Relaxed structures: ZnSiN2

Hydrostatic pressure was applied to ZnSiN2. The atoms and the lattice relaxed at each pressure.

ZnSiN2 (I-42d), relaxed in PBEsol (VASP):
{"group": "I-42d", "cell": {"a": 4.431, "c": 8.338}, "sites": [["N", "8d", 0.196, 0.75, 0.625], ["Si", "4b", 0, 0, 0.5], ["Zn", "4a", 0, 0, 0]]}

ZnSiN2 (I-42d), at 1.5 GPa, relaxed in r2SCAN (VASP):
{"group": "I-42d", "cell": {"a": 4.434, "c": 8.282}, "sites": [["N", "8d", 0.1936, 0.75, 0.625], ["Si", "4b", 0, 0, 0.5], ["Zn", "4a", 0, 0, 0]]}

ZnSiN2 (I-42d), at 1.5 GPa, relaxed in PBEsol (VASP):
{"group": "I-42d", "cell": {"a": 4.421, "c": 8.32}, "sites": [["N", "8d", 0.1964, 0.75, 0.625], ["Si", "4b", 0, 0, 0.5], ["Zn", "4a", 0, 0, 0]]}

ZnSiN2 (I-42d), at 3 GPa, relaxed in r2SCAN (VASP):
{"group": "I-42d", "cell": {"a": 4.424, "c": 8.264}, "sites": [["N", "8d", 0.194, 0.75, 0.625], ["Si", "4b", 0, 0, 0.5], ["Zn", "4a", 0, 0, 0]]}

ZnSiN2 (I-42d), at 3 GPa, relaxed in PBEsol (VASP):
{"group": "I-42d", "cell": {"a": 4.411, "c": 8.301}, "sites": [["N", "8d", 0.1967, 0.75, 0.625], ["Si", "4b", 0, 0, 0.5], ["Zn", "4a", 0, 0, 0]]}

ZnSiN2 (I-42d), at 4.5 GPa, relaxed in r2SCAN (VASP):
{"group": "I-42d", "cell": {"a": 4.415, "c": 8.247}, "sites": [["N", "8d", 0.1943, 0.75, 0.625], ["Si", "4b", 0, 0, 0.5], ["Zn", "4a", 0, 0, 0]]}

ZnSiN2 (I-42d), at 4.5 GPa, relaxed in PBEsol (VASP):
{"group": "I-42d", "cell": {"a": 4.401, "c": 8.284}, "sites": [["N", "8d", 0.1971, 0.75, 0.625], ["Si", "4b", 0, 0, 0.5], ["Zn", "4a", 0, 0, 0]]}
